Relaxed structures: SrPt2ZnGe

Films of SrPt2ZnGe with (100) faces were cut to different thicknesses. Each has the bulk's composition, and bare surfaces. Indices refer to the conventional cell of the ordered crystal (I-4m2). The in-plane lattice was held at the bulk's, and all atoms relaxed.

SrPt2ZnGe (I-4m2), relaxed in PBEsol:
{"group": "I-4m2", "cell": {"a": 4.337, "c": 10.41}, "sites": [["Ge", "2d", 0, 0.5, 0.75], ["Pt", "4e", 0, 0, 0.372], ["Sr", "2a", 0, 0, 0], ["Zn", "2c", 0, 0.5, 0.25]]}

The (100) surface of SrPt2ZnGe (I-4m2), 4.3 Å film, relaxed in r2SCAN:
10
Lattice="4.3933 0 0 0 10.3493 0 0 0 15.1686" pbc="T T F"
Zn 0 2.362 6.292
Pt 2.197 1.268 6.577
Sr 2.197 5.317 6.557
Ge 0 7.925 6.66
Pt 2.197 9.002 6.825
Pt 0 3.827 8.343
Ge 2.197 2.75 8.509
Sr 0 0.142 8.611
Pt 0 6.443 8.591
Zn 2.197 7.537 8.877

The (100) surface of SrPt2ZnGe (I-4m2), 4.3 Å film, relaxed in PBEsol:
10
Lattice="4.3372 0 0 0 10.4099 0 0 0 15.1686" pbc="T T F"
Zn 0 2.383 6.287
Pt 2.169 1.244 6.567
Sr 2.169 5.367 6.598
Ge 0 7.965 6.695
Pt 2.169 9.066 6.848
Pt 0 3.861 8.32
Ge 2.169 2.76 8.474
Sr 0 0.162 8.57
Pt 0 6.449 8.602
Zn 2.169 7.588 8.882

The (100) surface of SrPt2ZnGe (I-4m2), 6.5 Å film, relaxed in r2SCAN:
15
Lattice="4.3933 0 0 0 10.3493 0 0 0 17.3372" pbc="T T F"
Zn 0 2.49 6.44
Pt 2.197 8.979 6.447
Ge 0 7.845 6.502
Sr 2.197 5.202 6.63
Pt 2.197 1.27 6.673
Sr 0 0.006 8.669
Ge 2.197 2.61 8.669
Pt 0 3.852 8.669
Pt 0 6.573 8.669
Zn 2.197 7.833 8.669
Pt 2.197 1.27 10.664
Sr 2.197 5.202 10.708
Ge 0 7.845 10.835
Zn 0 2.49 10.897
Pt 2.197 8.979 10.89

The (100) surface of SrPt2ZnGe (I-4m2), 6.5 Å film, relaxed in PBEsol:
15
Lattice="4.3372 0 0 0 10.4099 0 0 0 17.3372" pbc="T T F"
Zn 0 2.504 6.481
Ge 0 7.89 6.519
Pt 2.169 9.049 6.457
Pt 2.169 1.25 6.688
Sr 2.169 5.242 6.677
Sr 0 0 8.669
Ge 2.169 2.619 8.669
Pt 0 3.893 8.669
Pt 0 6.595 8.669
Zn 2.169 7.893 8.669
Pt 2.169 1.25 10.649
Sr 2.169 5.242 10.66
Ge 0 7.89 10.819
Zn 0 2.504 10.856
Pt 2.169 9.049 10.88

The (100) surface of SrPt2ZnGe (I-4m2), 8.7 Å film, relaxed in r2SCAN:
20
Lattice="4.3933 0 0 0 10.3493 0 0 0 19.5058" pbc="T T F"
Zn 0 2.396 6.367
Ge 0 7.896 6.536
Pt 2.197 8.986 6.523
Sr 2.197 5.22 6.607
Pt 2.197 1.27 6.684
Pt 0 3.819 8.525
Sr 0 0.003 8.717
Ge 2.197 2.623 8.695
Pt 0 6.537 8.652
Zn 2.197 7.822 8.728
Zn 0 2.647 10.778
Sr 2.197 5.178 10.788
Ge 0 7.798 10.81
Pt 2.197 1.362 10.854
Pt 2.197 8.993 10.981
Pt 0 6.445 12.822
Sr 0 0.046 12.898
Ge 2.197 2.721 12.97
Pt 0 3.811 12.983
Zn 2.197 7.571 13.139

The (100) surface of SrPt2ZnGe (I-4m2), 8.7 Å film, relaxed in PBEsol:
20
Lattice="4.3372 0 0 0 10.4099 0 0 0 19.5058" pbc="T T F"
Zn 0 2.414 6.412
Ge 0 7.934 6.571
Pt 2.169 9.054 6.552
Pt 2.169 1.248 6.707
Sr 2.169 5.266 6.656
Pt 0 3.87 8.521
Ge 2.169 2.633 8.699
Pt 0 6.556 8.667
Zn 2.169 7.875 8.75
Sr 0 10.405 8.727
Pt 2.169 1.351 10.839
Zn 0 2.67 10.756
Sr 2.169 5.2 10.779
Ge 0 7.838 10.806
Pt 2.169 9.075 10.985
Sr 0 0.061 12.85
Pt 0 6.453 12.799
Ge 2.169 2.729 12.935
Pt 0 3.849 12.954
Zn 2.169 7.619 13.094

The (100) surface of SrPt2ZnGe (I-4m2), 10.8 Å film, relaxed in r2SCAN:
25
Lattice="4.3933 0 0 0 10.3493 0 0 0 21.6744" pbc="T T F"
Zn 0 2.428 6.39
Pt 2.197 8.998 6.441
Ge 0 7.896 6.49
Sr 2.197 5.178 6.603
Pt 2.197 1.291 6.71
Pt 0 3.831 8.598
Pt 0 6.546 8.601
Zn 2.197 7.769 8.616
Ge 2.197 2.632 8.717
Sr 0 10.346 8.684
Pt 2.197 1.332 10.837
Zn 0 2.631 10.837
Sr 2.197 5.193 10.837
Ge 0 7.761 10.837
Pt 2.197 8.97 10.837
Ge 2.197 2.632 12.957
Sr 0 10.346 12.991
Pt 0 3.831 13.076
Pt 0 6.546 13.073
Zn 2.197 7.769 13.058
Pt 2.197 1.291 14.965
Sr 2.197 5.178 15.072
Ge 0 7.896 15.184
Pt 2.197 8.998 15.234
Zn 0 2.428 15.285

The (100) surface of SrPt2ZnGe (I-4m2), 10.8 Å film, relaxed in PBEsol:
25
Lattice="4.3372 0 0 0 10.4099 0 0 0 21.6744" pbc="T T F"
Zn 0 2.444 6.456
Pt 2.169 9.068 6.503
Ge 0 7.934 6.554
Pt 2.169 1.269 6.744
Sr 2.169 5.22 6.672
Pt 0 3.874 8.605
Pt 0 6.554 8.637
Ge 2.169 2.646 8.732
Zn 2.169 7.815 8.66
Sr 0 10.405 8.708
Pt 2.169 1.33 10.837
Zn 0 2.661 10.837
Sr 2.169 5.218 10.837
Ge 0 7.8 10.837
Pt 2.169 9.07 10.837
Ge 2.169 2.646 12.942
Pt 0 6.554 13.037
Zn 2.169 7.815 13.015
Sr 0 10.405 12.966
Pt 0 3.874 13.07
Pt 2.169 1.269 14.93
Sr 2.169 5.22 15.002
Ge 0 7.934 15.12
Zn 0 2.444 15.219
Pt 2.169 9.068 15.172
